Relaxed structures: Cs3P2Cl9

In Cs3P2Cl9, one P atom in 4 was replaced by Zn or As. All runs used one cell of 28 atoms, in which the atoms and the lattice relaxed.

Cs3P2Cl9 (P-3m1), relaxed in r2SCAN (VASP):
{"group": "P-3m1", "cell": {"a": 7.407, "c": 8.88}, "sites": [["Cl", "3e", 0, 0.5, 0], ["Cl", "6i", 0.1883, 0.3767, 0.3248], ["Cs", "1a", 0, 0, 0], ["Cs", "2d", "1/3", "2/3", 0.6895], ["P", "2d", "1/3", "2/3", 0.1902]]}

Cs3P2Cl9 (P-3m1), relaxed in PBEsol (VASP):
{"group": "P-3m1", "cell": {"a": 7.275, "c": 8.768}, "sites": [["Cl", "3e", 0, 0.5, 0], ["Cl", "6i", 0.186, 0.372, 0.6779], ["Cs", "1a", 0, 0, 0], ["Cs", "2d", "1/3", "2/3", 0.3164], ["P", "2d", "1/3", "2/3", 0.8169]]}

Cs3P2Cl9 (P-3m1), relaxed in LDA (CP2K):
{"group": "P-3m1", "cell": {"a": 7.047, "c": 8.573}, "sites": [["Cl", "3e", 0, 0.5, 0], ["Cl", "6i", 0.1803, 0.3605, 0.3273], ["Cs", "1a", 0, 0, 0], ["Cs", "2d", "1/3", "2/3", 0.6774], ["P", "2d", "1/3", "2/3", 0.1855]]}

Zn substituting for P in Cs3P2Cl9 (P-3m1), 1 in 4, relaxed in r2SCAN (VASP):
28
Lattice="7.358 0 0 -3.679 6.3722 0 0 0 18.004" pbc="T T T"
P 3.679 2.124 1.702
Cs 0 4.248 2.733
Cl 2.077 1.199 2.879
Cl 5.281 1.199 2.879
Cl 3.679 3.974 2.879
Cl 0 2.097 6.143
Cs 3.679 2.124 6.133
Cl -1.863 5.324 6.143
Cl 1.863 5.324 6.143
Zn 0 4.248 6.498
Cs 0 0 9.054
Cl 3.679 0.228 9.277
Cl 2.037 3.072 9.277
Cl 5.321 3.072 9.277
P 3.679 2.124 10.627
Cl 2.067 1.193 11.915
Cl 5.291 1.193 11.915
Cl 3.679 3.986 11.915
Cs 0 4.248 12
Cl 0 2.376 15.102
Cl -1.621 5.184 15.102
Cl 1.621 5.184 15.102
Cs 3.679 2.124 15.178
P 0 4.248 16.321
Cs 0 0 17.954
Cl -1.823 3.196 17.972
Cl 1.823 3.196 17.972
Cl 0 6.353 17.972

Zn substituting for P in Cs3P2Cl9 (P-3m1), 1 in 4, relaxed in PBEsol (VASP):
28
Lattice="7.2468 0 0 -3.6234 6.2759 0 0 0 17.8001" pbc="T T T"
P 3.623 2.092 1.608
Cs 0 4.184 2.721
Cl 2.023 1.168 2.813
Cl 5.223 1.168 2.813
Cl 3.623 3.939 2.813
Cs 3.623 2.092 6.038
Cl 0 2.04 6.096
Cl -1.857 5.256 6.096
Cl 1.857 5.256 6.096
Zn 0 4.184 6.465
Cs 0 0 8.968
Cl 3.623 0.214 9.167
Cl 1.997 3.031 9.167
Cl 5.25 3.031 9.167
P 3.623 2.092 10.495
Cl 2.018 1.165 11.785
Cl 5.229 1.165 11.785
Cl 3.623 3.946 11.785
Cs 0 4.184 11.882
Cl 0 2.319 14.948
Cl -1.615 5.116 14.948
Cl 1.615 5.116 14.948
Cs 3.623 2.092 14.968
P 0 4.184 16.182
Cs 0 0 17.752
Cl -1.8 3.145 17.766
Cl 1.8 3.145 17.766
Cl 0 6.262 17.766

Zn substituting for P in Cs3P2Cl9 (P-3m1), 1 in 4, relaxed in LDA (CP2K):
28
Lattice="7.0292 0 0 -3.5146 6.0875 0 0 0 17.242" pbc="T T T"
P 3.515 2.029 1.606
Cl 1.909 1.102 2.8
Cl 5.12 1.102 2.8
Cl 3.515 3.883 2.8
Cs 0 4.058 2.783
Cl 0 1.951 5.85
Cs 3.515 2.029 5.831
Cl -1.825 5.112 5.85
Cl 1.825 5.112 5.85
Zn 0 4.058 6.386
Cs 0 0 8.659
Cl 3.515 0.146 8.814
Cl 1.884 2.971 8.814
Cl 5.146 2.971 8.814
P 3.515 2.029 10.145
Cl 1.916 1.106 11.425
Cl 5.113 1.106 11.425
Cl 3.515 3.875 11.425
Cs 0 4.058 11.512
Cl 0 2.178 14.426
Cl -1.628 4.998 14.426
Cl 1.628 4.998 14.426
Cs 3.515 2.029 14.461
P 0 4.058 15.664
Cs 0 0 17.211
Cl -1.74 3.054 17.223
Cl 1.74 3.054 17.223
Cl 0 6.067 17.223

As substituting for P in Cs3P2Cl9 (P-3m1), 1 in 4, relaxed in r2SCAN (VASP):
28
Lattice="7.4287 0 0 -3.7144 6.4335 0 0 0 17.8065" pbc="T T T"
P 3.714 2.144 1.717
Cs 0 4.289 2.838
Cl 2.118 1.223 2.868
Cl 5.311 1.223 2.868
Cl 3.714 3.988 2.868
Cl 0 2.312 5.955
Cl -1.712 5.278 5.955
Cl 1.712 5.278 5.955
Cs 3.714 2.144 6.123
As 0 4.289 7.29
Cs 0 0 8.737
Cl -1.815 3.241 8.906
Cl 1.815 3.241 8.906
Cl 0 6.385 8.906
P 3.714 2.144 10.694
Cl 2.119 1.223 11.827
Cl 5.31 1.223 11.827
Cl 3.714 3.987 11.827
Cs 0 4.289 11.751
Cl 0 2.407 14.912
Cl -1.63 5.23 14.912
Cl 1.63 5.23 14.912
Cs 3.714 2.144 15.115
P 0 4.289 16.157
Cs 0 0 17.736
Cl -1.808 3.245 17.781
Cl 1.808 3.245 17.781
Cl 0 6.376 17.781

As substituting for P in Cs3P2Cl9 (P-3m1), 1 in 4, relaxed in PBEsol (VASP):
28
Lattice="7.2981 0 0 -3.649 6.3203 0 0 0 17.5981" pbc="T T T"
P 3.649 2.107 1.613
Cl 2.051 1.184 2.806
Cl 5.247 1.184 2.806
Cl 3.649 3.952 2.806
Cs 0 4.214 2.833
Cl 0 2.245 5.903
Cl -1.704 5.198 5.903
Cl 1.704 5.198 5.903
Cs 3.649 2.107 5.994
As 0 4.214 7.232
Cs 0 0 8.677
Cl -1.809 3.169 8.823
Cl 1.809 3.169 8.823
Cl 0 6.302 8.823
P 3.649 2.107 10.489
Cs 0 4.214 11.649
Cl 2.051 1.184 11.665
Cl 5.247 1.184 11.665
Cl 3.649 3.952 11.665
Cl 0 2.345 14.763
Cl -1.618 5.148 14.763
Cl 1.618 5.148 14.763
Cs 3.649 2.107 14.881
P 0 4.214 16.01
Cs 0 0 17.56
Cl -1.796 3.177 17.583
Cl 1.796 3.177 17.583
Cl 0 6.287 17.583

As substituting for P in Cs3P2Cl9 (P-3m1), 1 in 4, relaxed in LDA (CP2K):
28
Lattice="7.0682 0 0 -3.5341 6.1212 0 0 0 17.2068" pbc="T T T"
P 3.534 2.04 1.591
Cl 1.924 1.111 2.789
Cl 5.144 1.111 2.789
Cl 3.534 3.899 2.789
Cs 0 4.081 2.793
Cl 0 2.108 5.728
Cl -1.709 5.067 5.728
Cl 1.709 5.067 5.728
Cs 3.534 2.04 5.809
As 0 4.081 7.033
Cs 0 0 8.554
Cl 3.534 0.008 8.631
Cl 1.774 3.056 8.631
Cl 5.294 3.056 8.631
P 3.534 2.04 10.263
Cl 1.922 1.109 11.449
Cl 5.147 1.109 11.449
Cl 3.534 3.902 11.449
Cs 0 4.081 11.425
Cl 0 2.204 14.393
Cl -1.625 5.019 14.393
Cl 1.625 5.019 14.393
Cs 3.534 2.04 14.474
P 0 4.081 15.628
Cs 0 0 17.186
Cl -1.751 3.07 17.193
Cl 1.751 3.07 17.193
Cl 0 6.102 17.193
